Tetragonal Sr8CoIr3Ag4N4 from first principles

This crystal was built from Sr2CoAgN (P4/mmm) by replacing 75% of the Co by Ir in an ordered pattern.

Structure relaxed by r2SCAN in our DFT code. Relaxed separately: the hybrid HSE06 (our DFT code) and PBEsol (our DFT code).

Computing times, on virtual CPUs of a shared AMD EPYC server
Method | k-points | One run
r2SCAN (our DFT code) | 5×5×5 | 84 s on 2 CPUs
r2SCAN (VASP) | 5×5×5 | not given
PBEsol (our DFT code) | 5×5×5 | 88 s on 1 CPU
TASK (VASP) | 5×5×5 | not given
r2SCAN (our DFT code, second run) | 5×5×5 | 89 s on 4 CPUs
HSE06 (our DFT code) | 5×5×5 | 63 s on 16 CPUs
HISS (our DFT code) | 5×5×5 | 75 s on 16 CPUs
PBEsol+DMFT (w2dynamics) | 6×6×6 | not given
One run is the wall time to compute the 20-atom cell from scratch, at fixed geometry with those k-points, plus any analysis of its bands, orbitals and charges, which differs between methods. DMFT's k-points and times are for primitive cells, which can have fewer atoms, and one run covers its bands and all the iterations of its loop.

The properties listed below are for a state with no moment on Co. HSE06 tends to make a metal's bands too wide and its moments too large, so a GGA is often nearer to measurement. The density of states is a broadened average over interpolated bands, and can be 20% or more from the value at the Fermi level itself.

The crystal is tetragonal (I4/mmm). Its primitive cell in extended XYZ format, in Å:
20
Lattice="-5.4383 5.4383 0 -5.4383 -5.4383 0 5.4383 0 7.4204" pbc="T T T"
N 0 0 1.824
N 0 0 5.597
N -5.438 0 1.974
N -5.438 0 5.446
Ir -5.438 0 7.354
Ir 0 0 3.71
Ir -5.438 0 0.066
Co -5.438 0 3.71
Sr -5.438 -2.712 1.858
Sr 0 2.726 5.562
Sr -5.438 2.712 1.858
Sr 0 -2.726 5.562
Sr -8.15 0 1.858
Sr 2.726 0 5.562
Sr -2.726 0 1.858
Sr -2.726 0 5.562
Ag -2.719 -2.719 0
Ag -2.719 -2.719 3.71
Ag -2.719 2.719 0
Ag -2.719 2.719 3.71

Property | Method and value
Formation energy (eV/atom) | r2SCAN gives −0.544, HSE06 gives −0.420, PBEsol gives −0.511
Volume per atom (Å³) | r2SCAN gives 21.95, HSE06 gives 22.11, PBEsol gives 21.29
Bulk modulus (GPa) | PBEsol gives 75
Density of states within 0.4 eV of E_F (states/eV per atom) | r2SCAN gives 0.39, HSE06 gives 0.36, PBEsol gives 0.40

It has no band gap in r2SCAN. It has none in HSE06 or HISS either. The machine-learned potential MACE-MPA-0 disagrees on the bulk modulus, giving 53 GPa. Dynamical mean-field theory (PBEsol+DMFT in w2dynamics; U = 8.1 eV and J = 0.88 eV on Co d; a static U of 6 eV on N p) describes the paramagnet at 600 K. Such results depend on U and J, and some true Mott insulators stay metals. The paramagnet is a metal whose carriers scatter off the localised d electrons of Co, so no mass enhancement is given. It has unscreened d moments of up to 1.6 μB.

At 0 K, PBEsol finds no imaginary vibration at the zone centre. Its r2SCAN energy of mixing from Sr2CoAgN and Sr2IrAgN in the P4/mmm structure is −4 meV/atom.